Relaxed structures: SnGeO4

Biaxial strain was applied to SnGeO4 in the (001) plane. Positive strain is tensile. Indices refer to the conventional cell of the ordered crystal (P21/c). On the tetragonal axes of the simpler crystal in which Ge and Sn aren't told apart, (001) is of the type {101}. The atoms and the rest of the lattice relaxed, so that the only stress is the imposed one.

SnGeO4 (P21/c), -1% biaxial strain in the (001) plane, relaxed in PBEsol (VASP):
{"group": "P2_1/c", "cell": {"a": 5.419, "b": 4.59, "c": 5.512, "beta": 111.65}, "sites": [["Ge", "2d", 0.5, 0, 0.5], ["O", "4e", 0.1644, 0.6689, 0.8684], ["O", "4e", 0.3631, 0.2088, 0.171], ["Sn", "2a", 0, 0, 0]]}

SnGeO4 (P21/c), -0.5% biaxial strain in the (001) plane, relaxed in PBEsol (VASP):
{"group": "P2_1/c", "cell": {"a": 5.447, "b": 4.613, "c": 5.499, "beta": 111.87}, "sites": [["Ge", "2d", 0.5, 0, 0.5], ["O", "4e", 0.165, 0.6693, 0.869], ["O", "4e", 0.3628, 0.208, 0.1708], ["Sn", "2a", 0, 0, 0]]}

SnGeO4 (P21/c), +0.5% biaxial strain in the (001) plane, relaxed in PBEsol (VASP):
{"group": "P2_1/c", "cell": {"a": 5.502, "b": 4.66, "c": 5.475, "beta": 112.31}, "sites": [["Ge", "2d", 0.5, 0, 0.5], ["O", "4e", 0.1662, 0.6697, 0.8703], ["O", "4e", 0.3623, 0.206, 0.1705], ["Sn", "2a", 0, 0, 0]]}

SnGeO4 (P21/c), +1% biaxial strain in the (001) plane, relaxed in PBEsol (VASP):
{"group": "P2_1/c", "cell": {"a": 5.529, "b": 4.683, "c": 5.465, "beta": 112.54}, "sites": [["Ge", "2d", 0.5, 0, 0.5], ["O", "4e", 0.1667, 0.6699, 0.8709], ["O", "4e", 0.362, 0.205, 0.1704], ["Sn", "2a", 0, 0, 0]]}

SnGeO4 (P21/c), +1% biaxial strain in the (001) plane, other dimensions held, relaxed in PBEsol (VASP):
{"group": "P2_1/c", "cell": {"a": 5.529, "b": 4.683, "c": 5.495, "beta": 112.28}, "sites": [["Ge", "2d", 0.5, 0, 0.5], ["O", "4e", 0.1667, 0.6702, 0.8698], ["O", "4e", 0.3617, 0.2056, 0.1708], ["Sn", "2a", 0, 0, 0]]}
